Relaxed structures: La2ScIr4Ga3

In La2ScIr4Ga3, one La atom in 6 was replaced by Sr, Y or Ba. All runs used one cell of 30 atoms, in which the atoms and the lattice relaxed.

La2ScIr4Ga3 (C222), relaxed in r2SCAN:
{"group": "C222", "cell": {"a": 6.007, "b": 6.009, "c": 10.82}, "sites": [["Ga", "2b", 0, 0.5, 0], ["Ga", "4k", 0.25, 0.25, 0.619], ["Ir", "2c", 0, 0.5, 0.5], ["Ir", "2d", 0, 0, 0.5], ["Ir", "4k", 0.25, 0.25, 0.8546], ["La", "4k", 0.25, 0.25, 0.2696], ["Sc", "2a", 0, 0, 0]]}

La2ScIr4Ga3 (C222), relaxed in PBEsol:
{"group": "C222", "cell": {"a": 5.938, "b": 5.943, "c": 10.807}, "sites": [["Ga", "2b", 0, 0.5, 0], ["Ga", "4k", 0.25, 0.25, 0.6211], ["Ir", "2c", 0, 0.5, 0.5], ["Ir", "2d", 0, 0, 0.5], ["Ir", "4k", 0.25, 0.25, 0.8542], ["La", "4k", 0.25, 0.25, 0.2684], ["Sc", "2a", 0, 0, 0]]}

La2ScIr4Ga3 (C222), relaxed in r2SCAN+SOC:
{"group": "C222", "cell": {"a": 5.99, "b": 5.995, "c": 10.857}, "sites": [["Ga", "2b", 0, 0.5, 0], ["Ga", "4k", 0.25, 0.25, 0.6198], ["Ir", "2c", 0, 0.5, 0.5], ["Ir", "2d", 0, 0, 0.5], ["Ir", "4k", 0.25, 0.25, 0.8542], ["La", "4k", 0.25, 0.25, 0.2684], ["Sc", "2a", 0, 0, 0]]}

La2ScIr4Ga3 (started in C222), relaxed in HSE06:
{"group": "P-4m2", "cell": {"a": 4.254, "c": 10.781}, "sites": [["Ga", "1b", 0.5, 0.5, 0], ["Ga", "2g", 0, 0.5, 0.3817], ["Ir", "1c", 0.5, 0.5, 0.5], ["Ir", "1d", 0, 0, 0.5], ["Ir", "2g", 0, 0.5, 0.1451], ["La", "2g", 0, 0.5, 0.7291], ["Sc", "1a", 0, 0, 0]]}

La2ScIr4Ga3 (started in C222), relaxed in HSEsol:
{"group": "P-4m2", "cell": {"a": 4.215, "c": 10.704}, "sites": [["Ga", "1b", 0.5, 0.5, 0], ["Ga", "2g", 0, 0.5, 0.3812], ["Ir", "1c", 0.5, 0.5, 0.5], ["Ir", "1d", 0, 0, 0.5], ["Ir", "2g", 0, 0.5, 0.1451], ["La", "2g", 0, 0.5, 0.7297], ["Sc", "1a", 0, 0, 0]]}

Sr substituting for La in La2ScIr4Ga3 (C222), 1 in 6, relaxed in r2SCAN:
30
Lattice="4.2494 4.2466 0 -8.5045 4.2524 0 0 0 10.82" pbc="T T T"
Ga -2.13 2.123 0.014
Sc -0.011 4.241 0.014
Sc -8.496 4.259 0.014
Ga -6.376 6.378 0.014
Ir 2.124 4.248 1.55
Ir -6.348 4.209 1.569
Ir -2.158 4.292 1.569
La -4.25 2.133 2.923
Sr -0.001 2.124 2.858
La -4.257 6.368 2.923
Ga -2.111 4.236 4.13
Ga 2.124 4.248 4.108
Ga -6.396 4.265 4.13
Ir -0.013 0.01 5.43
Ir -2.114 2.113 5.426
Ir 2.112 2.136 5.426
Ir 0.011 4.239 5.43
Ir -4.253 4.25 5.397
Ir -2.129 6.374 5.405
Ga -4.245 2.126 6.689
Ga -0.001 2.124 6.723
Ga -4.261 6.374 6.689
La -6.385 4.245 7.887
La 2.124 4.248 7.921
La -2.122 4.256 7.887
Ir -4.266 6.385 9.241
Ir 0.009 6.363 9.241
Ir -0.001 2.124 9.266
Sc -4.253 4.25 10.803
Ga -2.129 6.374 10.804

Sr substituting for La in La2ScIr4Ga3 (C222), 1 in 6, relaxed in PBEsol:
30
Lattice="4.1996 4.1946 0 -8.4031 4.1985 0 0 0 10.828" pbc="T T T"
Ga -2.1 2.104 0.024
Sc -8.398 4.2 0.015
Sc -0.006 4.195 0.015
Ga -6.304 6.291 0.024
Ir -6.272 4.135 1.571
Ir 2.099 4.195 1.561
Ir -2.133 4.259 1.571
Sr -0.001 2.098 2.849
La -4.194 2.108 2.908
La -4.21 6.287 2.908
Ga -6.322 4.209 4.104
Ga -2.083 4.185 4.104
Ga 2.099 4.195 4.092
Ir -0.011 0.009 5.438
Ir -2.088 2.09 5.432
Ir 2.087 2.106 5.432
Ir -4.202 4.197 5.396
Ir 0.009 4.187 5.438
Ir -2.102 6.294 5.409
Ga -4.195 2.103 6.717
Ga -4.209 6.291 6.717
Ga -0.001 2.098 6.757
La -6.311 4.189 7.911
La -2.094 4.205 7.911
La 2.099 4.195 7.942
Ir -4.174 2.092 9.238
Ir -4.231 6.303 9.238
Ir -0.001 2.098 9.271
Sc -4.202 4.197 10.807
Ga -2.102 6.294 10.787

Sr substituting for La in La2ScIr4Ga3 (C222), 1 in 6, relaxed in HSE06:
30
Lattice="4.2624 4.2603 0 -8.5259 4.2615 0 0 0 10.7579" pbc="T T T"
Sc 0.006 0.008 0.012
Ga -2.136 2.127 0.01
Sc -0.006 4.253 0.012
Ga -6.39 6.395 0.01
Ir 2.131 4.26 1.542
Ir -6.365 4.222 1.555
Ir -2.161 4.301 1.555
La -4.265 2.138 2.925
Sr 0 2.13 2.857
La -4.262 6.385 2.925
Ga -2.118 4.248 4.115
Ga -6.409 4.274 4.115
Ga 2.131 4.26 4.103
Ir -0.009 0.008 5.399
Ir -2.122 2.122 5.396
Ir 2.122 2.139 5.396
Ir -4.263 4.261 5.369
Ir 0.008 4.253 5.399
Ir -2.132 6.391 5.374
Ga -4.257 2.131 6.644
Ga -4.269 6.391 6.644
Ga 0 2.13 6.67
La -6.402 4.258 7.821
La -2.125 4.264 7.821
La 2.131 4.26 7.848
Ir 0 2.13 9.216
Ir -4.273 6.402 9.196
Ir 0.009 6.38 9.196
Sc -4.263 4.261 10.742
Ga -2.132 6.391 10.744

Y substituting for La in La2ScIr4Ga3 (C222), 1 in 6, relaxed in r2SCAN:
30
Lattice="4.2335 4.2192 0 -8.4747 4.2271 0 0 0 10.8287" pbc="T T T"
Sc 0.023 0.06 0.034
Sc -0.025 4.162 0.034
Ga -2.122 6.334 0.074
Ir -2.12 4.136 1.589
Ir 2.115 4.221 1.563
Ir -6.358 4.313 1.589
La -4.233 6.345 2.895
La -0.011 6.324 2.895
Y -0.001 2.111 3.065
Ga -6.366 4.237 4.113
Ga -2.111 4.212 4.113
Ga 2.115 4.221 4.072
Ir -2.125 2.099 5.391
Ir 2.123 2.123 5.391
Ir -4.239 4.225 5.398
Ir 0.01 4.229 5.388
Ir 4.221 4.212 5.388
Ir -2.122 6.334 5.403
Ga -4.237 2.117 6.707
Ga -0.001 2.111 6.67
Ga -4.24 6.332 6.707
La -6.365 4.237 7.917
La -2.112 4.212 7.917
La 2.115 4.221 7.927
Ir -0.001 2.111 9.207
Ir -0.062 6.312 9.264
Ir -4.182 6.356 9.264
Ga -2.132 2.075 10.817
Ga 2.13 2.147 10.817
Sc -4.239 4.225 10.818

Y substituting for La in La2ScIr4Ga3 (C222), 1 in 6, relaxed in PBEsol:
30
Lattice="4.1794 4.1564 0 -8.3651 4.1629 0 0 0 10.8665" pbc="T T T"
Sc 0.044 0.081 0.034
Sc -0.046 4.077 0.034
Ga -2.094 6.239 0.156
Ir -2.102 4.004 1.613
Ir 2.089 4.158 1.554
Ir -6.265 4.318 1.613
La -0.025 6.227 2.882
La -4.163 6.251 2.882
Y -0.001 2.079 3.061
Ga 2.089 4.158 4.045
Ga -2.086 4.144 4.109
Ga -6.281 4.178 4.109
Ir -2.116 2.058 5.417
Ir -4.184 4.161 5.428
Ir 0.014 4.179 5.404
Ir -2.094 6.239 5.422
Ir -6.251 6.263 5.417
Ir -4.202 8.299 5.404
Ga -0.001 2.079 6.693
Ga -4.172 6.237 6.778
Ga -0.016 6.241 6.778
La -2.085 4.123 7.96
La -6.282 4.198 7.96
La 2.089 4.158 7.986
Ir -0.001 2.079 9.206
Ir -0.148 6.206 9.301
Ir -4.04 6.272 9.301
Ga -2.138 2.022 10.8
Ga 2.136 2.137 10.8
Sc -4.184 4.161 10.852

Y substituting for La in La2ScIr4Ga3 (C222), 1 in 6, relaxed in HSE06:
30
Lattice="4.2401 4.2296 0 -8.485 4.2347 0 0 0 10.7807" pbc="T T T"
Sc 0.029 0.066 0.035
Sc -0.03 4.166 0.035
Ga -2.123 6.348 0.099
Ir 2.119 4.23 1.545
Ir -2.127 4.126 1.583
Ir -6.36 4.34 1.583
La -0.017 6.34 2.901
La -4.23 6.356 2.901
Y -0.001 2.116 3.066
Ga -6.372 4.243 4.107
Ga -2.115 4.223 4.107
Ga 2.119 4.23 4.057
Ir -2.127 2.102 5.365
Ir 2.125 2.129 5.365
Ir -4.243 4.233 5.378
Ir 0.012 4.237 5.363
Ir 4.227 4.224 5.363
Ir -2.123 6.348 5.381
Ga -0.001 2.116 6.631
Ga -4.243 2.119 6.672
Ga -4.244 6.347 6.672
La -2.115 4.215 7.862
La 2.119 4.23 7.877
La -6.372 4.251 7.862
Ir -0.001 2.116 9.164
Ir -0.084 6.323 9.231
Ir -4.162 6.373 9.231
Ga -2.145 2.071 10.754
Ga 2.143 2.16 10.754
Sc -4.243 4.233 10.768

Ba substituting for La in La2ScIr4Ga3 (C222), 1 in 6, relaxed in r2SCAN:
30
Lattice="4.2657 4.2594 0 -8.5342 4.2622 0 0 0 10.837" pbc="T T T"
Ir 2.132 4.26 1.541
Ir -6.355 4.187 1.568
Ir -2.18 4.335 1.568
Ba 0 2.13 2.789
La -4.274 2.145 2.943
La -4.261 6.377 2.943
Ga -6.401 4.263 4.154
Ga -2.134 4.259 4.154
Ga 2.132 4.26 4.157
Ir -4.268 4.261 5.43
Ir -2.135 6.391 5.431
Ir -0.001 0.007 5.453
Ir -2.128 2.129 5.455
Ir 2.127 2.132 5.455
Ir 0 4.253 5.453
Ga 0 2.13 6.737
Ga -4.269 6.394 6.707
Ga -0.001 6.388 6.707
La -6.403 4.264 7.896
La -2.132 4.258 7.896
La 2.132 4.26 7.921
Ir -4.256 2.125 9.254
Ir 0 2.13 9.288
Ir -4.279 6.397 9.254
Ga -2.152 2.138 10.815
Sc -4.268 4.261 10.829
Sc -0.009 4.273 10.829
Ga -6.383 6.384 10.815
Ga -2.135 6.391 10.797
Sc -4.261 8.509 10.829

Ba substituting for La in La2ScIr4Ga3 (C222), 1 in 6, relaxed in PBEsol:
30
Lattice="4.2155 4.2042 0 -8.4352 4.2084 0 0 0 10.8341" pbc="T T T"
Sc -0.005 4.223 -0.001
Sc -4.216 8.395 -0.001
Ir -6.283 4.113 1.569
Ir 2.107 4.205 1.557
Ir -2.154 4.301 1.569
Ba -0.001 2.103 2.781
La -4.217 2.12 2.925
La -4.219 6.294 2.925
Ga -6.331 4.208 4.121
Ga -2.106 4.206 4.121
Ga 2.107 4.205 4.132
Ir -4.218 4.207 5.42
Ir -2.111 6.309 5.427
Ir 0 0.01 5.452
Ir -2.099 2.104 5.454
Ir 2.097 2.101 5.454
Ir -0.001 4.195 5.452
Ga -4.216 2.104 6.725
Ga -4.221 6.31 6.725
Ga -0.001 2.103 6.77
La -6.33 4.204 7.91
La -2.107 4.21 7.91
La 2.107 4.205 7.935
Ir -4.186 2.1 9.242
Ir -4.251 6.314 9.242
Ir -0.001 2.103 9.289
Ga -2.119 2.12 10.83
Sc -4.218 4.207 10.82
Ga -6.317 6.294 10.83
Ga -2.111 6.309 10.764

Ba substituting for La in La2ScIr4Ga3 (C222), 1 in 6, relaxed in r2SCAN+SOC:
30
Lattice="4.2553 4.2477 0 -8.5109 4.248 0 0 0 10.8762" pbc="T T T"
Ir -6.337 4.166 1.577
Ir 2.128 4.248 1.553
Ir -2.174 4.329 1.577
Ba 0 2.124 2.792
La -4.26 2.137 2.94
La -4.251 6.358 2.94
Ga -6.383 4.247 4.157
Ga -2.128 4.248 4.157
Ga 2.128 4.248 4.164
Ir -4.255 4.248 5.449
Ir 0.001 0.006 5.472
Ir -2.122 2.124 5.473
Ir 2.122 2.123 5.473
Ir -0.001 4.242 5.472
Ir -2.128 6.372 5.451
Ga -4.257 6.374 6.741
Ga 0.001 6.37 6.741
Ga 0 2.124 6.77
La -6.385 4.248 7.939
La -2.126 4.248 7.939
La 2.128 4.248 7.962
Ir -4.24 2.119 9.282
Ir 0 2.124 9.316
Ir -4.271 6.377 9.282
Ga -2.128 6.372 10.831
Ga -2.145 2.132 10.858
Sc -4.255 4.248 10.866
Sc -0.007 4.26 10.87
Ga -6.366 6.364 10.858
Sc -4.248 8.483 10.87

Ba substituting for La in La2ScIr4Ga3 (C222), 1 in 6, relaxed in HSE06:
30
Lattice="4.2738 4.2681 0 -8.5468 4.2673 0 0 0 10.7883" pbc="T T T"
Ir 2.137 4.268 1.54
Ir -6.367 4.192 1.556
Ir -2.179 4.343 1.556
Ba 0 2.134 2.794
La -4.279 2.148 2.944
La -4.268 6.387 2.944
Ga -6.41 4.268 4.139
Ga -2.137 4.267 4.139
Ga 2.137 4.268 4.154
Ir 0.003 0.003 5.428
Ir -2.135 2.136 5.43
Ir -4.273 4.268 5.406
Ir -0.003 4.265 5.428
Ir -6.411 6.399 5.43
Ir -2.136 6.402 5.405
Ga 0 2.134 6.691
Ga -4.271 6.403 6.671
Ga -0.001 6.4 6.671
La -6.414 4.273 7.846
La -2.132 4.262 7.846
La 2.137 4.268 7.865
Ir -4.259 2.128 9.216
Ir 0 2.134 9.247
Ir -4.288 6.407 9.216
Ga -2.136 6.402 10.744
Ga -2.153 2.143 10.77
Sc -4.273 4.268 10.782
Sc -0.002 4.28 10.78
Ga -6.393 6.392 10.77
Sc -4.271 8.523 10.78

Ba substituting for La in La2ScIr4Ga3 (C222), 1 in 6, relaxed in HSEsol:
30
Lattice="4.2345 4.2266 0 -8.4686 4.2262 0 0 0 10.7089" pbc="T T T"
Ir -6.31 4.147 1.543
Ir 2.117 4.227 1.533
Ir -2.158 4.306 1.543
Ba 0 2.113 2.771
La -4.236 2.127 2.917
La -4.233 6.326 2.917
Ga -6.352 4.226 4.102
Ga -2.116 4.226 4.102
Ga 2.117 4.227 4.118
Ir 0.003 0.005 5.387
Ir -2.114 2.116 5.389
Ir 2.114 2.11 5.389
Ir -4.234 4.226 5.363
Ir -0.003 4.221 5.387
Ir -2.117 6.34 5.365
Ga 0 2.113 6.649
Ga -4.234 6.341 6.625
Ga 0 6.338 6.625
La -6.355 4.229 7.795
La -2.113 4.224 7.795
La 2.117 4.227 7.814
Ir -4.214 2.107 9.147
Ir -4.255 6.345 9.147
Ir 0 2.113 9.18
Ga -2.131 2.126 10.697
Sc -4.234 4.226 10.702
Sc -0.001 4.238 10.704
Ga -6.337 6.327 10.697
Ga -2.117 6.34 10.657
Sc -4.233 8.441 10.704
